Relaxed structures: NdNi2Ge2

In NdNi2Ge2, every Nd atom was replaced by Sr, Y, Ba or La. Each began in the structure of NdNi2Ge2, and the atoms and the lattice relaxed within its symmetry.

NdNi2Ge2 (I4/mmm), spin-polarized, relaxed in PBE (VASP):
{"group": "I4/mmm", "cell": {"a": 4.137, "c": 10.0}, "sites": [["Ge", "4e", 0, 0, 0.3679], ["Nd", "2a", 0, 0, 0], ["Ni", "4d", 0, 0.5, 0.25]]}

SrNi2Ge2 (I4/mmm), relaxed in PBE (VASP):
{"group": "I4/mmm", "cell": {"a": 4.199, "c": 10.357}, "sites": [["Ge", "4e", 0, 0, 0.359], ["Ni", "4d", 0, 0.5, 0.25], ["Sr", "2a", 0, 0, 0]]}

YNi2Ge2 (I4/mmm), relaxed in PBE (VASP):
{"group": "I4/mmm", "cell": {"a": 4.071, "c": 9.83}, "sites": [["Ge", "4e", 0, 0, 0.3713], ["Ni", "4d", 0, 0.5, 0.25], ["Y", "2a", 0, 0, 0]]}
